CrAs2 (P63/mmc)

This crystal was derived from CrN2 (P63/mmc) by replacing N by As.

Structure relaxed by r2SCAN in the program VASP. Also run on that structure: RPA@r2SCAN (VASP). Relaxed separately: PBEsol (VASP) and the machine-learned potential PET-OMat-S.

Computing times, on virtual CPUs of a shared Intel Xeon server
Method | k-points | One run
r2SCAN (VASP) | 9×9×3 | not given
r2SCAN (GPAW) | 9×9×3 | 2.5 min on 4 CPUs
PBEsol (VASP) | 9×9×3 | not given
MS2 (VASP) | 9×9×3 | not given
mBEEF (VASP) | 9×9×3 | not given
B3LYP (VASP) | 5×5×2 | not given
HSE06 (VASP) | 5×5×2 | not given
RPA@r2SCAN (VASP) | n/a | not given
PET-OMat-S | n/a | under 1 s on 1 CPU
PBEsol+DMFT (w2dynamics) | 16×16×4 | not given
One run is the wall time to compute the 6-atom cell from scratch, at fixed geometry with those k-points, plus any analysis of its bands, orbitals and charges, which differs between methods. Semilocal runs correct the energies, forces and stresses of B3LYP (VASP) and HSE06 (VASP) for a coarse k-mesh, and a single run's time leaves them out. The RPA's time for a cell covers about twenty starts of its program, on the primitive cell and several k-meshes, which count as one run. DMFT's k-points and times are for primitive cells, which can have fewer atoms, and one run covers its bands and all the iterations of its loop.

The properties listed below are for a state with no moment on Cr. The RPA's numerical error is about 5 meV per atom in a crystal with a clear gap and 15 in one without, or at times three times that, so it doesn't resolve smaller differences. Its formation energies count from magnetic elements whose own energies can be 0.1 to 0.2 eV per atom off.

The crystal is hexagonal (P63/mmc). Its primitive cell in POSCAR format:
CrAs2
1.0
3.3636 0 0
-1.6818 2.9129 0
0 0 10.526
As Cr
4 2
Direct
0 0 0.1154
0 0 0.8846
0 0 0.6154
0 0 0.3846
0.3333 0.6667 0.25
0.6667 0.3333 0.75

Cr has 6 As at 2.40 Å.

Property | r2SCAN | PBEsol | RPA@r2SCAN | PET-OMat-S
Formation energy (eV/atom) | 0.045 | −0.047 | −0.060 | −0.015
Volume per atom (Å³) | 17.19 | 16.74 | n/a | 17.61
Bulk modulus (GPa) | 107 | 111 | n/a | 90
Shear modulus (GPa) | 49 | 47 | n/a | 31
Debye temperature from elasticity (K) | 353 | 346 | n/a | 283
Highest TO phonon at Γ (cm⁻¹) | n/a | 405 | n/a | 360

It has no band gap in r2SCAN. The hybrid HSE06 in the program VASP disagrees on the formation energy, giving 0.312 eV/atom. Dynamical mean-field theory (PBEsol+DMFT in w2dynamics; U = 5.7 eV and J = 0.7 eV on Cr d; a static U of 2 eV on As p) describes the paramagnet at 600 K. Such results depend on U and J, and some true Mott insulators stay metals. The paramagnet is a Fermi liquid. It has a mass enhancement of 1.5 and no large unscreened d moment.

At 0 K, PBEsol finds no imaginary vibration at the zone centre. In r2SCAN it is unstable against its elements.